Zr2AgGa (P4/mmm)

This crystal was derived from Zr2AgAl (P4/mmm) by replacing Al by Ga.

We optimised the atoms and lattice with plane-wave r2SCAN in our DFT code, keeping the symmetry. For comparison we relaxed it with the hybrid HSE06 (our DFT code).

Computing times, on virtual CPUs of a shared Intel Xeon server
Method | k-points | One run
r2SCAN (our DFT code) | 13×13×5 | 44 s on 1 CPU
OFR2 (VASP) | 13×13×5 | not given
r2SCAN+rVV10 (our DFT code) | 13×13×5 | 28 s on 1 CPU
HSE06 (our DFT code) | 11×11×4 | 52 s on 4 CPUs
HISS (our DFT code) | 11×11×4 | 50 s on 4 CPUs
One run is the wall time to compute the 4-atom cell from scratch, at fixed geometry with those k-points, plus any analysis of its bands, orbitals and charges, which differs between methods.

The plasma energy is the unscreened one, from the bands' slopes on the Fermi surface, which was sampled on a fine grid of its own, and not on the k-mesh. It is not the plasmon's energy, which is shifted by transitions between bands. Among metals that have been measured, Drude fits to optical data mostly come within 10% of such values for simple and noble metals. They are up to about 40% lower for transition metals and their compounds, and lower still for strongly correlated ones. The mean over directions is a root mean square, and can be far from the value in any one direction: here the values in the basal plane and along c differ by a factor of up to 1.6. The resistivity is only the part that phonons cause in a perfect, ordered crystal, by the Boltzmann equation with harmonic phonons and no thermal expansion. In tests, half of 74 compounds measured 1.1 to 2 times r2SCAN's value, or 1.2 to 2.1 times PBEsol's, in part from their defects. A quarter measured more, carbides often several times as much, and a few about a third less than was computed. The mean over directions is the inverse of the mean conductivity, and is near a polycrystal's value. HSE06 tends to make a metal's bands too wide and its moments too large, so a GGA is often nearer to measurement.

Method | Formation energy (eV/atom) | Volume per atom (Å³) | Resistivity from phonons at 300 K (mean over directions), in μΩ cm | Drude plasma energy (mean over directions), in eV
r2SCAN | −0.328 | 19.11 | 33.2 | 4.82
HSE06 | −0.308 | 19.16 | n/a | n/a

It has no band gap in r2SCAN, and the states at the Fermi level are mainly Zr d. It has none in HSE06 or HISS either.

At 0 K, r2SCAN finds no imaginary vibration in a supercell of 200 atoms.

The crystal is tetragonal, P4/mmm (No. 123), with a = 3.067 Å, c = 8.130 Å. Its sites are Ga 1d (1/2, 1/2, 1/2); Zr 2g (0, 0, 0.260); Ag 1c (1/2, 1/2, 0).